Relaxed structures: TiTaCo4Pt2

One point defect at a time was put into TiTaCo4Pt2: Co vacancy (site 1 of 4); Co vacancy (site 3 of 4); Co-on-Pt antisite (next to 6 Co, 2 Pt and 4 Ta). The perfect cell has 32 atoms. Its lattice was held, and the atoms relaxed.

A neutral Co vacancy (site 1 of 4) in TiTaCo4Pt2 (Pmm2), 32-atom cell, spin-polarized, relaxed in r2SCAN (doubtful):
{"group": "Fmm2", "cell": {"a": 7.484, "b": 15.269, "c": 14.593}, "sites": [["Co", "4a", 0, 0, 0.8767], ["Co", "8c", 0, 0.1247, 0.9968], ["Co", "8c", 0, 0.1252, 0.4931], ["Co", "8c", 0, 0.2485, 0.3763], ["Co", "16e", 0.2436, 0.1273, 0.8815], ["Co", "16e", 0.25, 0.1243, 0.6195], ["Pt", "4a", 0, 0, 0.1205], ["Pt", "4a", 0, 0, 0.6187], ["Pt", "8c", 0, 0.123, 0.2572], ["Pt", "8c", 0, 0.1244, 0.7533], ["Pt", "8c", 0, 0.2497, 0.1203], ["Ta", "8b", 0.25, 0.25, 0.258], ["Ta", "8d", 0.2474, 0, 0.2604], ["Ti", "8b", 0.25, 0.25, 0.4939], ["Ti", "8d", 0.2498, 0, 0.4906]]}

A neutral Co vacancy (site 1 of 4) in TiTaCo4Pt2 (Pmm2), 32-atom cell, spin-polarized, relaxed in PBEsol:
{"group": "Fmm2", "cell": {"a": 7.536, "b": 14.943, "c": 14.441}, "sites": [["Co", "4a", 0, 0, 0.6197], ["Co", "8c", 0, 0.1246, 0.5046], ["Co", "8c", 0, 0.1258, 0.0072], ["Co", "8c", 0, 0.2488, 0.1206], ["Co", "16e", 0.2459, 0.1273, 0.6193], ["Co", "16e", 0.2498, 0.1242, 0.3794], ["Pt", "4a", 0, 0, 0.3819], ["Pt", "4a", 0, 0, 0.8823], ["Pt", "8c", 0, 0.1231, 0.2426], ["Pt", "8c", 0, 0.1244, 0.7458], ["Pt", "8c", 0, 0.2498, 0.3815], ["Ta", "8b", 0.25, 0.25, 0.2434], ["Ta", "8d", 0.2474, 0, 0.2406], ["Ti", "8b", 0.25, 0.25, 0.005], ["Ti", "8d", 0.2447, 0, 0.0095]]}

A neutral Co vacancy (site 1 of 4) in TiTaCo4Pt2 (Pmm2), 32-atom cell, spin-polarized, relaxed in r2SCAN+rVV10 (doubtful):
{"group": "Fmm2", "cell": {"a": 7.468, "b": 15.2, "c": 14.537}, "sites": [["Co", "4a", 0, 0, 0.877], ["Co", "8c", 0, 0.1247, 0.9968], ["Co", "8c", 0, 0.125, 0.4928], ["Co", "8c", 0, 0.2486, 0.3767], ["Co", "16e", 0.2438, 0.1273, 0.8815], ["Co", "16e", 0.25, 0.1243, 0.1195], ["Pt", "4a", 0, 0, 0.1203], ["Pt", "4a", 0, 0, 0.6186], ["Pt", "8c", 0, 0.123, 0.2573], ["Pt", "8c", 0, 0.1244, 0.7534], ["Pt", "8c", 0, 0.2498, 0.1202], ["Ta", "8b", 0.25, 0.25, 0.2578], ["Ta", "8d", 0.2472, 0, 0.2605], ["Ti", "8b", 0.25, 0.25, 0.494], ["Ti", "8d", 0.2494, 0, 0.4905]]}

A neutral Co vacancy (site 3 of 4) in TiTaCo4Pt2 (Pmm2), 32-atom cell, spin-polarized, relaxed in r2SCAN (doubtful):
{"group": "Fmm2", "cell": {"a": 7.484, "b": 15.269, "c": 14.593}, "sites": [["Co", "4a", 0, 0, 0.8712], ["Co", "8b", 0.25, 0.25, 0.2538], ["Co", "8b", 0.25, 0.25, 0.4947], ["Co", "8c", 0, 0.1258, 0.2557], ["Co", "8c", 0, 0.1263, 0.7516], ["Co", "8c", 0, 0.2486, 0.8727], ["Co", "8d", 0.2435, 0, 0.756], ["Co", "8d", 0.2498, 0, 0.9948], ["Pt", "4a", 0, 0, 0.1341], ["Pt", "4a", 0, 0, 0.627], ["Pt", "8c", 0, 0.1238, 0.9967], ["Pt", "8c", 0, 0.124, 0.4917], ["Pt", "8c", 0, 0.2495, 0.1285], ["Ta", "16e", 0.2489, 0.1248, 0.6337], ["Ti", "16e", 0.2437, 0.1291, 0.8677]]}

A neutral Co vacancy (site 3 of 4) in TiTaCo4Pt2 (Pmm2), 32-atom cell, spin-polarized, relaxed in PBEsol:
{"group": "Fmm2", "cell": {"a": 7.536, "b": 14.943, "c": 14.441}, "sites": [["Co", "4a", 0, 0, 0.6296], ["Co", "8b", 0.25, 0.25, 0.0055], ["Co", "8b", 0.25, 0.25, 0.2446], ["Co", "8c", 0, 0.1249, 0.7446], ["Co", "8c", 0, 0.1259, 0.2449], ["Co", "8c", 0, 0.2492, 0.6298], ["Co", "8d", 0.2487, 0, 0.7452], ["Co", "8d", 0.2489, 0, 0.5028], ["Pt", "4a", 0, 0, 0.3677], ["Pt", "4a", 0, 0, 0.8717], ["Pt", "8c", 0, 0.1236, 0.0086], ["Pt", "8c", 0, 0.1247, 0.5064], ["Pt", "8c", 0, 0.2496, 0.8707], ["Ta", "16e", 0.2499, 0.125, 0.3675], ["Ti", "16e", 0.2497, 0.1245, 0.1313]]}

A neutral Co vacancy (site 3 of 4) in TiTaCo4Pt2 (Pmm2), 32-atom cell, spin-polarized, relaxed in r2SCAN+rVV10 (doubtful):
{"group": "Fmm2", "cell": {"a": 7.468, "b": 15.2, "c": 14.537}, "sites": [["Co", "4a", 0, 0, 0.8711], ["Co", "8b", 0.25, 0.25, 0.2538], ["Co", "8b", 0.25, 0.25, 0.4948], ["Co", "8c", 0, 0.1257, 0.256], ["Co", "8c", 0, 0.1263, 0.7519], ["Co", "8c", 0, 0.2487, 0.8725], ["Co", "8d", 0.2441, 0, 0.7562], ["Co", "8d", 0.2498, 0, 0.9947], ["Pt", "4a", 0, 0, 0.1339], ["Pt", "4a", 0, 0, 0.6272], ["Pt", "8c", 0, 0.1239, 0.9964], ["Pt", "8c", 0, 0.124, 0.4915], ["Pt", "8c", 0, 0.2495, 0.1286], ["Ta", "16e", 0.249, 0.1248, 0.6335], ["Ti", "16e", 0.2442, 0.1289, 0.8678]]}

A neutral Co-on-Pt antisite (next to 6 Co, 2 Pt and 4 Ta) in TiTaCo4Pt2 (Pmm2), 32-atom cell, spin-polarized, relaxed in r2SCAN (doubtful):
{"group": "Fmm2", "cell": {"a": 7.484, "b": 15.269, "c": 14.593}, "sites": [["Co", "4a", 0, 0, 0.1281], ["Co", "4a", 0, 0, 0.3708], ["Co", "4a", 0, 0, 0.8696], ["Co", "8b", 0.25, 0.25, 0.2553], ["Co", "8b", 0.25, 0.25, 0.494], ["Co", "8c", 0, 0.1237, 0.7546], ["Co", "8c", 0, 0.1241, 0.251], ["Co", "8c", 0, 0.2499, 0.8724], ["Co", "8d", 0.2417, 0, 0.2537], ["Co", "8d", 0.2488, 0, 0.996], ["Pt", "4a", 0, 0, 0.6309], ["Pt", "8c", 0, 0.1229, 0.9955], ["Pt", "8c", 0, 0.1244, 0.4963], ["Pt", "8c", 0, 0.2482, 0.6295], ["Ta", "16e", 0.2412, 0.1211, 0.1333], ["Ti", "16e", 0.2458, 0.1268, 0.3678]]}

A neutral Co-on-Pt antisite (next to 6 Co, 2 Pt and 4 Ta) in TiTaCo4Pt2 (Pmm2), 32-atom cell, spin-polarized, relaxed in PBEsol:
{"group": "Fmm2", "cell": {"a": 7.536, "b": 14.943, "c": 14.441}, "sites": [["Co", "4a", 0, 0, 0.1304], ["Co", "4a", 0, 0, 0.3712], ["Co", "4a", 0, 0, 0.6307], ["Co", "8b", 0.25, 0.25, 0.0049], ["Co", "8b", 0.25, 0.25, 0.245], ["Co", "8c", 0, 0.1232, 0.2461], ["Co", "8c", 0, 0.1246, 0.7446], ["Co", "8c", 0, 0.2498, 0.6299], ["Co", "8d", 0.245, 0, 0.2462], ["Co", "8d", 0.2484, 0, 0.503], ["Pt", "4a", 0, 0, 0.8696], ["Pt", "8c", 0, 0.123, 0.505], ["Pt", "8c", 0, 0.1247, 0.0063], ["Pt", "8c", 0, 0.2483, 0.8701], ["Ta", "16e", 0.2415, 0.1212, 0.3679], ["Ti", "16e", 0.2497, 0.1255, 0.1311]]}

A neutral Co-on-Pt antisite (next to 6 Co, 2 Pt and 4 Ta) in TiTaCo4Pt2 (Pmm2), 32-atom cell, spin-polarized, relaxed in r2SCAN+rVV10 (doubtful):
{"group": "Fmm2", "cell": {"a": 7.468, "b": 15.2, "c": 14.537}, "sites": [["Co", "4a", 0, 0, 0.1282], ["Co", "4a", 0, 0, 0.3708], ["Co", "4a", 0, 0, 0.8695], ["Co", "8b", 0.25, 0.25, 0.2553], ["Co", "8b", 0.25, 0.25, 0.4941], ["Co", "8c", 0, 0.1238, 0.7548], ["Co", "8c", 0, 0.1241, 0.2513], ["Co", "8c", 0, 0.2499, 0.8722], ["Co", "8d", 0.242, 0, 0.2538], ["Co", "8d", 0.2488, 0, 0.9959], ["Pt", "4a", 0, 0, 0.6309], ["Pt", "8c", 0, 0.123, 0.9954], ["Pt", "8c", 0, 0.1244, 0.4961], ["Pt", "8c", 0, 0.2482, 0.6295], ["Ta", "16e", 0.2413, 0.1212, 0.1331], ["Ti", "16e", 0.2461, 0.1268, 0.3678]]}
